Ga2Al5P5As2 (Cm)

The starting structure is that of AlP (F-43m), with 2/7 of the P replaced by As and 2/7 of the Al replaced by Ga in one ordered arrangement.

Method
Our DFT code relaxed the cell in r2SCAN, with our DFT code's soft PAW datasets, plane waves to 500 eV, Gaussian smearing of 0.02 eV. A copy was also relaxed with PBEsol (our DFT code) and the machine-learned potential PET-OMat-S.

Computing times, on virtual CPUs of a shared Intel Xeon server
Method | k-points | One run
r2SCAN (our DFT code) | 6×6×3 | 3.4 min on 2 CPUs
r2SCAN (VASP) | 6×6×3 | not given
PBEsol (our DFT code) | 6×6×3 | 2.4 min on 1 CPU
LAK (VASP) | 6×6×3 | not given
HSE06 (VASP) | 3×3×2 | not given
PET-OMat-S | n/a | under 1 s on 1 CPU
One run is the wall time to compute the 14-atom cell from scratch, at fixed geometry with those k-points, plus any analysis of its bands, orbitals and charges, which differs between methods. Semilocal runs correct the energies, forces and stresses of HSE06 (VASP) for a coarse k-mesh, and a single run's time leaves them out.

The formation energy's elemental references include orthorhombic P. The hardness isn't simulated, but is estimated as 0.151 times the shear modulus, by Teter's empirical rule. In tests on known covalent crystals, that was typically within 20% of the measured hardness, and at times 50% off. It leaves out the hardening of real samples by alloying, dopants and other defects.

Properties
Formation energy (eV/atom): r2SCAN gives −0.654, PBEsol gives −0.492, PET-OMat-S gives −0.532
Bulk modulus (GPa): PBEsol gives 82, PET-OMat-S gives 76
Vickers hardness estimate (GPa): PBEsol gives 6.8, PET-OMat-S gives 6.8
Shear modulus (GPa): PBEsol gives 45, PET-OMat-S gives 45

Stability
At 0 K, PBEsol finds no imaginary vibration at the zone centre.

Structure
Monoclinic, Cm (No. 8), with a = 17.029 Å, b = 3.913 Å, c = 9.574 Å, β = 111.9°
Al 2a (0.7190, 0, 0.146), 2a (0.4296, 0, 0.289), 2a (0.1430, 0, 0.420), 2a (0.8565, 0, 0.572), 2a (0.2882, 0, 0.861)
P 2a (0.2884, 0, 0.109), 2a (0.9993, 0, 0.252), 2a (0.7152, 0, 0.391), 2a (0.4257, 0, 0.534), 2a (0.8566, 0, 0.822)
Ga 2a (0.9967, 0, 0.003), 2a (0.5671, 0, 0.709)
As 2a (0.5718, 0, 0.967), 2a (0.1428, 0, 0.675)